Relaxed structures: MgZrPtPd

Films of MgZrPtPd with (110) faces were cut to different thicknesses. Each has the bulk's composition, and bare surfaces. The in-plane lattice was held at the bulk's, and all atoms relaxed.

The (110) surface of MgZrPtPd (F-43m), 6.9 Å film, relaxed in r2SCAN:
12
Lattice="6.5105 0 0 0 4.6036 0 0 0 17.5763" pbc="T T F"
Mg 3.234 2.302 6.311
Pd 4.884 0 6.63
Zr 0.016 2.302 6.58
Pt 1.602 0 6.674
Zr 3.265 0 8.788
Mg 6.502 0 8.788
Pd 1.688 2.302 8.788
Pt 4.881 2.302 8.788
Pt 1.602 0 10.902
Pd 4.884 0 10.946
Zr 0.016 2.302 10.996
Mg 3.234 2.302 11.265

The (110) surface of MgZrPtPd (F-43m), 6.9 Å film, relaxed in PBEsol:
12
Lattice="6.471 0 0 0 4.5757 0 0 0 17.5763" pbc="T T F"
Mg 3.218 2.288 6.31
Pd 4.857 0 6.647
Zr 0.016 2.288 6.6
Pt 1.593 0 6.678
Zr 3.24 0 8.788
Mg 6.463 0 8.788
Pd 1.68 2.288 8.788
Pt 4.839 2.288 8.788
Pt 1.593 0 10.899
Pd 4.857 0 10.929
Zr 0.016 2.288 10.977
Mg 3.218 2.288 11.267

The (110) surface of MgZrPtPd (F-43m), 9.2 Å film, relaxed in r2SCAN:
16
Lattice="6.5105 0 0 0 4.6036 0 0 0 19.8644" pbc="T T F"
Mg 3.233 2.302 6.363
Pd 4.915 0 6.644
Zr 0.021 2.302 6.55
Pt 1.573 0 6.687
Zr 3.26 0 8.768
Mg 6.508 0 8.817
Pd 1.64 2.302 8.778
Pt 4.891 2.302 8.753
Mg 3.253 2.302 11.047
Pt 1.636 0 11.111
Pd 4.896 0 11.086
Zr 0.005 2.302 11.096
Pd 1.659 2.302 13.221
Pt 4.829 2.302 13.178
Zr 3.277 0 13.314
Mg 6.488 0 13.502

The (110) surface of MgZrPtPd (F-43m), 9.2 Å film, relaxed in PBEsol:
16
Lattice="6.471 0 0 0 4.5757 0 0 0 19.8644" pbc="T T F"
Mg 3.217 2.288 6.362
Zr 0.022 2.288 6.568
Pt 1.566 0 6.704
Pd 4.886 0 6.676
Pt 4.852 2.288 8.749
Zr 3.237 0 8.787
Mg 6.469 0 8.833
Pd 1.636 2.288 8.77
Mg 3.233 2.288 11.032
Pt 1.616 0 11.115
Pd 4.872 0 11.095
Zr 0.001 2.288 11.077
Pd 1.65 2.288 13.188
Pt 4.801 2.288 13.16
Zr 3.258 0 13.297
Mg 6.453 0 13.502

The (110) surface of MgZrPtPd (F-43m), 11.4 Å film, relaxed in r2SCAN:
20
Lattice="6.5105 0 0 0 4.6036 0 0 0 22.1526" pbc="T T F"
Mg 3.226 2.302 6.346
Pd 4.91 0 6.612
Zr 0.012 2.302 6.567
Pt 1.561 0 6.677
Zr 3.269 0 8.743
Mg 0.001 0 8.827
Pd 1.658 2.302 8.773
Pt 4.902 2.302 8.773
Pt 1.657 0 11.076
Pd 4.837 0 11.076
Zr 0.002 2.302 11.076
Mg 3.26 2.302 11.076
Mg 0.001 0 13.325
Zr 3.269 0 13.41
Pd 1.658 2.302 13.379
Pt 4.902 2.302 13.38
Pt 1.561 0 15.476
Pd 4.91 0 15.54
Zr 0.012 2.302 15.585
Mg 3.226 2.302 15.807

The (110) surface of MgZrPtPd (F-43m), 11.4 Å film, relaxed in PBEsol:
20
Lattice="6.471 0 0 0 4.5757 0 0 0 22.1526" pbc="T T F"
Mg 3.211 2.288 6.359
Pd 4.888 0 6.649
Zr 0.013 2.288 6.594
Pt 1.55 0 6.698
Mg 0 0 8.849
Zr 3.246 0 8.759
Pd 1.649 2.288 8.782
Pt 4.862 2.288 8.781
Pt 1.646 0 11.076
Pd 4.81 0 11.076
Zr 0 2.288 11.076
Mg 3.239 2.288 11.076
Mg 0 0 13.304
Zr 3.246 0 13.393
Pd 1.649 2.288 13.37
Pt 4.862 2.288 13.372
Pt 1.55 0 15.454
Pd 4.888 0 15.503
Zr 0.013 2.288 15.558
Mg 3.211 2.288 15.793

The (110) surface of MgZrPtPd (F-43m), 13.7 Å film, relaxed in r2SCAN:
24
Lattice="6.5105 0 0 0 4.6036 0 0 0 24.4407" pbc="T T F"
Mg 3.224 2.302 6.332
Zr 0.011 2.302 6.548
Pd 4.902 0 6.612
Pt 1.566 0 6.674
Zr 3.265 0 8.748
Mg 6.507 0 8.815
Pd 1.664 2.302 8.752
Pt 4.883 2.302 8.755
Pt 1.648 0 11.087
Pd 4.871 0 11.075
Zr 0.006 2.302 11.051
Mg 3.262 2.302 11.086
Mg 0.007 0 13.355
Zr 3.261 0 13.389
Pd 1.615 2.302 13.366
Pt 4.903 2.302 13.354
Mg 3.252 2.302 15.626
Pt 1.628 0 15.685
Pd 4.919 0 15.688
Zr 0.01 2.302 15.693
Pd 1.647 2.302 17.828
Pt 4.821 2.302 17.766
Zr 3.267 0 17.893
Mg 6.479 0 18.109

The (110) surface of MgZrPtPd (F-43m), 13.7 Å film, relaxed in PBEsol:
24
Lattice="6.471 0 0 0 4.5757 0 0 0 24.4407" pbc="T T F"
Mg 3.21 2.288 6.353
Zr 0.014 2.288 6.58
Pt 1.557 0 6.705
Pd 4.88 0 6.657
Zr 3.243 0 8.776
Mg 6.468 0 8.845
Pd 1.655 2.288 8.766
Pt 4.845 2.288 8.767
Pt 1.634 0 11.098
Pd 4.841 0 11.09
Zr 0.003 2.288 11.054
Mg 3.24 2.288 11.088
Pt 4.87 2.288 13.343
Mg 0.004 0 13.352
Zr 3.239 0 13.387
Pd 1.606 2.288 13.351
Mg 3.232 2.288 15.596
Pt 1.61 0 15.674
Pd 4.891 0 15.674
Zr 0.007 2.288 15.664
Pt 4.792 2.288 17.736
Pd 1.645 2.288 17.783
Zr 3.249 0 17.861
Mg 6.445 0 18.088
